Relaxed structures: TaPt3SSe7

In TaPt3SSe7, every Ta atom was replaced by V, Nb, W or Re. Each began in the structure of TaPt3SSe7, and the atoms and the lattice relaxed within its symmetry.

TaPt3SSe7 (P3m1), relaxed in LDA (SIESTA):
{"group": "P3m1", "cell": {"a": 3.643, "c": 21.076}, "sites": [["Pt", "1b", "1/3", "2/3", 0.0007], ["Pt", "1b", "1/3", "2/3", 0.243], ["Pt", "1b", "1/3", "2/3", 0.7584], ["S", "1a", 0, 0, 0.4302], ["Se", "1a", 0, 0, 0.1789], ["Se", "1a", 0, 0, 0.6935], ["Se", "1a", 0, 0, 0.9361], ["Se", "1c", "2/3", "1/3", 0.0652], ["Se", "1c", "2/3", "1/3", 0.308], ["Se", "1c", "2/3", "1/3", 0.5693], ["Se", "1c", "2/3", "1/3", 0.8226], ["Ta", "1b", "1/3", "2/3", 0.4941]]}

VPt3SSe7 (P3m1), spin-polarized, unstable to distortion according to a learned potential, relaxed in rev-vdW-DF2 (VASP):
{"group": "P3m1", "cell": {"a": 3.708, "c": 20.622}, "sites": [["Pt", "1b", "1/3", "2/3", 0.0001], ["Pt", "1b", "1/3", "2/3", 0.2491], ["Pt", "1b", "1/3", "2/3", 0.7507], ["S", "1a", 0, 0, 0.4394], ["Se", "1a", 0, 0, 0.1849], ["Se", "1a", 0, 0, 0.6858], ["Se", "1a", 0, 0, 0.9354], ["Se", "1c", "2/3", "1/3", 0.0647], ["Se", "1c", "2/3", "1/3", 0.3141], ["Se", "1c", "2/3", "1/3", 0.5659], ["Se", "1c", "2/3", "1/3", 0.8152], ["V", "1b", "1/3", "2/3", 0.4948]]}

VPt3SSe7 (P3m1), spin-polarized, unstable to distortion according to a learned potential, relaxed in LDA (SIESTA):
{"group": "P3m1", "cell": {"a": 3.661, "c": 20.28}, "sites": [["Pt", "1b", "1/3", "2/3", 0.0002], ["Pt", "1b", "1/3", "2/3", 0.2494], ["Pt", "1b", "1/3", "2/3", 0.7507], ["S", "1a", 0, 0, 0.4384], ["Se", "1a", 0, 0, 0.1834], ["Se", "1a", 0, 0, 0.6838], ["Se", "1a", 0, 0, 0.9336], ["Se", "1c", "2/3", "1/3", 0.0668], ["Se", "1c", "2/3", "1/3", 0.3165], ["Se", "1c", "2/3", "1/3", 0.5661], ["Se", "1c", "2/3", "1/3", 0.8171], ["V", "1b", "1/3", "2/3", 0.494]]}

NbPt3SSe7 (P3m1), relaxed in LDA (SIESTA):
{"group": "P3m1", "cell": {"a": 3.649, "c": 20.937}, "sites": [["Nb", "1b", "1/3", "2/3", 0.4939], ["Pt", "1b", "1/3", "2/3", 0.0005], ["Pt", "1b", "1/3", "2/3", 0.2438], ["Pt", "1b", "1/3", "2/3", 0.758], ["S", "1a", 0, 0, 0.4287], ["Se", "1a", 0, 0, 0.1795], ["Se", "1a", 0, 0, 0.6929], ["Se", "1a", 0, 0, 0.9356], ["Se", "1c", "2/3", "1/3", 0.0653], ["Se", "1c", "2/3", "1/3", 0.3091], ["Se", "1c", "2/3", "1/3", 0.5702], ["Se", "1c", "2/3", "1/3", 0.8225]]}

WPt3SSe7 (P3m1), unstable to distortion according to a learned potential, relaxed in LDA (SIESTA):
{"group": "P3m1", "cell": {"a": 3.627, "c": 20.889}, "sites": [["Pt", "1b", "1/3", "2/3", 0.0009], ["Pt", "1b", "1/3", "2/3", 0.2472], ["Pt", "1b", "1/3", "2/3", 0.7545], ["S", "1a", 0, 0, 0.432], ["Se", "1a", 0, 0, 0.1821], ["Se", "1a", 0, 0, 0.6887], ["Se", "1a", 0, 0, 0.9353], ["Se", "1c", "2/3", "1/3", 0.0665], ["Se", "1c", "2/3", "1/3", 0.3132], ["Se", "1c", "2/3", "1/3", 0.5671], ["Se", "1c", "2/3", "1/3", 0.8199], ["W", "1b", "1/3", "2/3", 0.4927]]}

RePt3SSe7 (P3m1), unstable to distortion according to a learned potential, relaxed in LDA (SIESTA):
{"group": "P3m1", "cell": {"a": 3.683, "c": 20.081}, "sites": [["Pt", "1b", "1/3", "2/3", 0.2495], ["Pt", "1b", "1/3", "2/3", 0.7502], ["Pt", "1b", "1/3", "2/3", 0], ["Re", "1b", "1/3", "2/3", 0.4895], ["S", "1a", 0, 0, 0.4441], ["Se", "1a", 0, 0, 0.1837], ["Se", "1a", 0, 0, 0.6835], ["Se", "1a", 0, 0, 0.9333], ["Se", "1c", "2/3", "1/3", 0.0666], ["Se", "1c", "2/3", "1/3", 0.3168], ["Se", "1c", "2/3", "1/3", 0.5661], ["Se", "1c", "2/3", "1/3", 0.8166]]}
